Relaxed structures: Pb5S2Se2Te

One point defect at a time was put into Pb5S2Se2Te: Se vacancy (site 2 of 2); S-on-Se antisite (site 2 of 2); Li interstitial. The perfect cell has 30 atoms. Its lattice was held, and the atoms relaxed.

Pb5S2Se2Te (Cm), relaxed in r2SCAN (VASP):
{"group": "Cm", "cell": {"a": 14.442, "b": 4.362, "c": 10.688, "beta": 119.44}, "sites": [["Pb", "2a", 0.0063, 0, 0.0158], ["Pb", "2a", 0.0962, 0.5, 0.3929], ["Pb", "2a", 0.1904, 0, 0.8003], ["Pb", "2a", 0.2979, 0.5, 0.2061], ["Pb", "2a", 0.4041, 0, 0.5802], ["S", "2a", 0.005, 0, 0.4918], ["S", "2a", 0.2048, 0, 0.3078], ["Se", "2a", 0.098, 0.5, 0.9069], ["Se", "2a", 0.3922, 0, 0.0972], ["Te", "2a", 0.3053, 0.5, 0.701]]}

Pb5S2Se2Te (Cm), relaxed in PBEsol (Quantum ESPRESSO):
{"group": "Cm", "cell": {"a": 14.246, "b": 4.304, "c": 10.538, "beta": 119.46}, "sites": [["Pb", "2a", 0.0066, 0, 0.0175], ["Pb", "2a", 0.0968, 0.5, 0.3923], ["Pb", "2a", 0.1899, 0, 0.7992], ["Pb", "2a", 0.298, 0.5, 0.2071], ["Pb", "2a", 0.4059, 0, 0.5817], ["S", "2a", 0.0052, 0, 0.4915], ["S", "2a", 0.2042, 0, 0.3078], ["Se", "2a", 0.0966, 0.5, 0.9055], ["Se", "2a", 0.3911, 0, 0.0961], ["Te", "2a", 0.3057, 0.5, 0.7012]]}

A neutral Se vacancy (site 2 of 2) in Pb5S2Se2Te (Cm), 30-atom cell, relaxed in r2SCAN (VASP):
29
Lattice="7.2211 -6.5437 -0.0006 7.2211 6.5437 -0.0006 -5.2525 0 9.3087" pbc="T T T"
Se 5.341 -4.317 0.883
Se 5.341 4.317 0.883
Pb 3.413 -2.191 1.783
Pb 3.413 2.191 1.783
Pb 10.669 0 1.91
Te 8.511 -2.206 2.725
Te 8.511 2.206 2.725
Te 1.232 0 2.772
Pb 6.382 -4.386 3.904
Pb 6.382 4.386 3.904
Pb 6.47 0 3.998
S 11.719 0 4.648
S 4.515 -2.158 4.758
S 4.515 2.158 4.758
Pb 2.637 -4.319 5.65
Pb 2.692 0 5.636
Pb 2.637 4.319 5.65
S 0.663 -2.243 6.446
S 7.828 0 6.407
S 0.663 2.243 6.446
Pb 5.941 -2.204 7.411
Pb 5.941 2.204 7.411
Pb -1.178 0 7.53
Se 4.082 -4.416 8.409
Se 3.974 0 8.379
Se 4.082 4.416 8.409
Pb 1.751 -1.935 9.145
Pb 1.751 1.935 9.145
Pb 9.202 0 9.188

A neutral Se vacancy (site 2 of 2) in Pb5S2Se2Te (Cm), 30-atom cell, relaxed in PBEsol (Quantum ESPRESSO):
29
Lattice="7.1229 -6.456 -0.0013 7.1229 6.456 -0.0013 -5.1819 0 9.1762" pbc="T T T"
Se 5.267 -4.265 0.867
Se 5.267 4.265 0.867
Pb 3.442 -2.082 1.798
Pb 3.442 2.082 1.798
Pb 10.509 0 1.859
Te 8.399 -2.191 2.686
Te 1.224 0 2.734
Te 8.399 2.191 2.686
Pb 6.286 -4.311 3.84
Pb 6.286 4.311 3.84
Pb 6.375 0 3.852
S 4.442 -2.136 4.658
S 11.561 0 4.695
S 4.442 2.136 4.658
Pb 2.592 -4.262 5.578
Pb 2.603 0 5.569
Pb 2.592 4.262 5.578
S 7.743 0 6.324
S 0.624 -2.157 6.35
S 0.624 2.157 6.35
Pb 5.871 -2.155 7.282
Pb -1.25 0 7.339
Pb 5.871 2.155 7.282
Se 3.96 -4.288 8.315
Se 3.978 0 8.296
Se 3.96 4.288 8.315
Pb 1.802 -2.014 9.032
Pb 9.061 0 9.018
Pb 1.802 2.014 9.032

A neutral S-on-Se antisite (site 2 of 2) in Pb5S2Se2Te (Cm), 30-atom cell, relaxed in r2SCAN (VASP):
30
Lattice="7.2211 -6.5437 -0.0006 7.2211 6.5437 -0.0006 -5.2525 0 9.3087" pbc="T T T"
S 5.291 0 0.799
Se 5.308 -4.355 0.854
Se 5.308 4.355 0.854
Pb 3.465 -2.141 1.839
Pb 3.465 2.141 1.839
Pb 10.65 0 1.883
Te 8.482 -2.204 2.768
Te 1.236 0 2.769
Te 8.482 2.204 2.768
Pb 6.411 -4.368 3.933
Pb 6.439 0 3.905
Pb 6.411 4.368 3.933
S 4.483 -2.175 4.715
S 11.693 0 4.724
S 4.483 2.175 4.715
Pb 2.656 -4.357 5.656
Pb 2.659 0 5.652
Pb 2.656 4.357 5.656
S 0.618 -2.174 6.444
S 7.827 0 6.402
S 0.618 2.174 6.444
Pb 5.964 -2.181 7.399
Pb 5.964 2.181 7.399
Pb -1.235 0 7.459
Se 4.011 -4.349 8.406
Se 4.024 0 8.396
Se 4.011 4.349 8.406
Pb 1.922 -2.133 9.193
Pb 9.187 0 9.174
Pb 1.922 2.133 9.193

A neutral S-on-Se antisite (site 2 of 2) in Pb5S2Se2Te (Cm), 30-atom cell, relaxed in PBEsol (Quantum ESPRESSO):
30
Lattice="7.1229 -6.456 -0.0013 7.1229 6.456 -0.0013 -5.1819 0 9.1762" pbc="T T T"
S 5.247 0 0.84
Se 5.255 -4.299 0.865
Se 5.255 4.299 0.865
Pb 3.418 -2.106 1.816
Pb 3.418 2.106 1.816
Pb 10.5 0 1.851
Te 8.371 -2.18 2.732
Te 1.217 0 2.733
Te 8.371 2.18 2.732
Pb 6.294 -4.308 3.846
Pb 6.319 0 3.788
Pb 6.294 4.308 3.846
S 4.425 -2.142 4.657
S 11.544 0 4.691
S 4.425 2.142 4.657
Pb 2.597 -4.298 5.581
Pb 2.6 0 5.571
Pb 2.597 4.298 5.581
S 7.736 0 6.314
S 0.62 -2.143 6.358
S 0.62 2.143 6.358
Pb 5.886 -2.15 7.269
Pb -1.229 0 7.329
Pb 5.886 2.15 7.269
Se 3.967 -4.285 8.302
Se 3.988 0 8.297
Se 3.967 4.285 8.302
Pb 1.895 -2.103 9.045
Pb 9.056 0 9.01
Pb 1.895 2.103 9.045

A neutral Li interstitial in Pb5S2Se2Te (Cm), 30-atom cell, relaxed in r2SCAN (VASP):
31
Lattice="7.2211 -6.5437 -0.0006 7.2211 6.5437 -0.0006 -5.2525 0 9.3087" pbc="T T T"
Se 5.341 -4.27 0.931
Se 5.341 0.048 0.931
Se 5.372 4.433 0.89
Li 7.833 4.433 1.33
Pb 10.681 0.044 1.912
Pb 3.46 2.278 1.912
Pb 3.608 -2.111 2.024
Te 8.494 -2.111 2.849
Te 1.27 0.08 2.813
Te 8.491 2.242 2.813
Pb 6.411 -4.33 3.935
Pb 6.411 0.108 3.935
Pb 6.312 4.433 4.11
S 4.502 -6.489 4.813
S 4.519 -2.111 4.786
S 4.502 2.268 4.813
Pb 2.638 -4.232 5.678
Pb 2.638 0.011 5.678
Pb 2.618 4.433 5.728
S 0.666 -2.111 6.517
S 7.865 0.114 6.473
S 0.644 2.208 6.474
Pb 6.066 -2.111 7.418
Pb -1.292 0.05 7.453
Pb 5.929 2.271 7.452
Se 4.101 -4.253 8.446
Se 4.101 0.031 8.446
Se 4.007 4.433 8.502
Pb 1.943 -6.231 9.043
Pb 1.943 2.009 9.043
Pb 2.013 -2.111 9.21

A neutral Li interstitial in Pb5S2Se2Te (Cm), 30-atom cell, relaxed in PBEsol (Quantum ESPRESSO):
31
Lattice="7.1229 -6.456 -0.0013 7.1229 6.456 -0.0013 -5.1819 0 9.1762" pbc="T T T"
Se 5.271 -4.216 0.922
Se 5.271 0.051 0.922
Se 5.299 4.373 0.883
Li 7.736 4.373 1.32
Pb 10.539 0.044 1.895
Pb 3.416 2.247 1.896
Pb 3.541 -2.083 1.989
Te 8.367 -2.083 2.806
Te 1.245 0.09 2.777
Te 8.368 2.201 2.776
Pb 6.298 -4.262 3.871
Pb 6.298 0.097 3.871
Pb 6.227 4.373 4.026
S 4.425 -6.394 4.74
S 4.455 -2.083 4.728
S 4.425 2.229 4.74
Pb 2.601 -4.185 5.611
Pb 2.601 0.02 5.611
Pb 2.578 4.373 5.645
S 0.654 -2.083 6.428
S 7.763 0.114 6.369
S 0.64 2.177 6.37
Pb 5.985 -2.083 7.298
Pb -1.255 0.054 7.336
Pb 5.868 2.237 7.335
Se 4.055 -4.19 8.33
Se 4.055 0.025 8.33
Se 3.969 4.373 8.382
Pb 1.927 -6.165 8.918
Pb 1.927 1.999 8.918
Pb 1.987 -2.083 9.067
